Relaxed structures: NbWMoCo5

In NbWMoCo5, every Nb atom was replaced by Ti or Ta. Each began in the structure of NbWMoCo5, and the atoms and the lattice relaxed within its symmetry.

TiWMoCo5 (Amm2), spin-polarized, relaxed in r2SCAN (doubtful):
{"group": "Amm2", "cell": {"a": 4.207, "b": 5.264, "c": 8.926}, "sites": [["Co", "2b", 0.5, 0, 0.1569], ["Co", "4d", 0, 0.2473, 0.096], ["Co", "4e", 0.5, 0.2435, 0.9134], ["Mo", "2a", 0, 0, 0.8515], ["Ti", "2b", 0.5, 0, 0.6339], ["W", "2a", 0, 0, 0.3388]]}

TaWMoCo5 (Amm2), spin-polarized, relaxed in r2SCAN (doubtful):
{"group": "Amm2", "cell": {"a": 4.242, "b": 5.252, "c": 8.996}, "sites": [["Co", "2b", 0.5, 0, 0.1603], ["Co", "4d", 0, 0.2439, 0.0907], ["Co", "4e", 0.5, 0.2462, 0.9144], ["Mo", "2a", 0, 0, 0.8512], ["Ta", "2b", 0.5, 0, 0.6445], ["W", "2a", 0, 0, 0.3339]]}
